Cubic Mn3V3Si2 from first principles

This crystal was modelled from Mn3Si (Fm-3m) by replacing 50% of the Mn by V in an ordered pattern.

How was it computed?
Structure relaxed by PBEsol in the program VASP. Also run on that structure: WC (GPAW) and all-electron LDA (FLEUR). Relaxed separately: the machine-learned potential MACE-MPA-0.

Computing times, on virtual CPUs of a shared Intel Xeon server
Method | k-points | One run
PBEsol (VASP) | 6×6×6 | not given
WC (GPAW) | 6×6×6 | 5.5 min on 6 CPUs
LDA (FLEUR) | 6×6×6 | not given
r2SCAN-L (VASP) | 6×6×6 | not given
MACE-MPA-0 | n/a | under 1 s on 1 CPU
PBEsol+DMFT (w2dynamics) | 8×8×8 | not given
One run is the wall time to compute the 16-atom cell from scratch, at fixed geometry with those k-points, plus any analysis of its bands, orbitals and charges, which differs between methods. DMFT's k-points and times are for primitive cells, which can have fewer atoms, and one run covers its bands and all the iterations of its loop.

A machine-learned potential finds that this structure, once disturbed, distorts and gains at least 18 meV per atom. The formation energy's elemental references include antiferromagnetic fcc Mn. The density of states is a broadened average over interpolated bands, and can be 20% or more from the value at the Fermi level itself. The spins were started parallel, and another order may lie lower.

Where are the atoms?
The crystal is cubic (Pn-3m). Its primitive cell in POSCAR format:
Mn3V3Si2
1.0
0 -5.7285 0
-5.7285 0 0
0 0 -5.7285
Si Mn V
4 6 6
Direct
0.5 0.5 0.5
0.5 0 0
0 0.5 0
0 0 0.5
0 0 0
0 0.5 0.5
0.5 0 0.5
0.5 0.5 0
0.25 0.25 0.75
0.75 0.75 0.25
0.75 0.75 0.75
0.75 0.25 0.25
0.25 0.75 0.25
0.25 0.25 0.25
0.25 0.75 0.75
0.75 0.25 0.75

What does the calculation predict?
Formation energy (eV/atom): MACE-MPA-0 gives −0.298
Spin moment per atom (μB): WC gives 0.19, LDA gives 0.16
Volume per atom (Å³): MACE-MPA-0 gives 11.71
Bulk modulus (GPa): MACE-MPA-0 gives 175
Density of states within 0.4 eV of E_F (states/eV per atom): WC gives 1.23, LDA gives 1.32

r2SCAN in the program VASP has no result, as its relaxation didn't settle in 14 steps. Dynamical mean-field theory (PBEsol+DMFT in w2dynamics; U = 6 eV and J = 0.76 eV on Mn d; U = 4.9 eV and J = 0.64 eV on V d) describes the paramagnet at 600 K. Such results depend on U and J. The paramagnet is a metal whose quasiparticles are damped, so its mass enhancement is rough. It has a mass enhancement of 2.2 and unscreened d moments of up to 1.2 μB.

What is known of its stability?
At 0 K, MACE-MPA-0 finds it unstable, with imaginary vibration at the zone centre (down to 97i cm⁻¹).